Relaxed structures: BaSiO3

Biaxial strain was applied to BaSiO3 in the (001) plane. Positive strain is tensile. Indices refer to the conventional cell of the ordered crystal (Amm2). The atoms and the rest of the lattice relaxed, so that the only stress is the imposed one.

BaSiO3 (Amm2), -2% biaxial strain in the (001) plane, relaxed in PBEsol (VASP):
{"group": "Amm2", "cell": {"a": 3.128, "b": 6.207, "c": 6.598}, "sites": [["Ba", "2a", 0, 0, 0.028], ["O", "2a", 0, 0, 0.4558], ["O", "4e", 0.5, 0.2138, 0.712], ["Si", "2b", 0.5, 0, 0.572]]}

BaSiO3 (Amm2), -1% biaxial strain in the (001) plane, relaxed in PBEsol (VASP):
{"group": "Amm2", "cell": {"a": 3.16, "b": 6.27, "c": 6.549}, "sites": [["Ba", "2a", 0, 0, 0.0293], ["O", "2a", 0, 0, 0.4561], ["O", "4e", 0.5, 0.2126, 0.7116], ["Si", "2b", 0.5, 0, 0.5714]]}

BaSiO3 (Amm2), +1% biaxial strain in the (001) plane, relaxed in PBEsol (VASP):
{"group": "Amm2", "cell": {"a": 3.224, "b": 6.397, "c": 6.464}, "sites": [["Ba", "2a", 0, 0, 0.0311], ["O", "2a", 0, 0, 0.4571], ["O", "4e", 0.5, 0.2103, 0.7106], ["Si", "2b", 0.5, 0, 0.5706]]}

BaSiO3 (Amm2), +2% biaxial strain in the (001) plane, relaxed in PBEsol (VASP):
{"group": "Amm2", "cell": {"a": 3.256, "b": 6.46, "c": 6.426}, "sites": [["Ba", "2a", 0, 0, 0.0316], ["O", "2a", 0, 0, 0.4577], ["O", "4e", 0.5, 0.2092, 0.7101], ["Si", "2b", 0.5, 0, 0.5705]]}

BaSiO3 (Amm2), +2% biaxial strain in the (001) plane, other dimensions held, relaxed in PBEsol (VASP):
{"group": "Amm2", "cell": {"a": 3.256, "b": 6.46, "c": 6.505}, "sites": [["Ba", "2a", 0, 0, 0.0332], ["O", "2a", 0, 0, 0.4584], ["O", "4e", 0.5, 0.2095, 0.7086], ["Si", "2b", 0.5, 0, 0.5712]]}
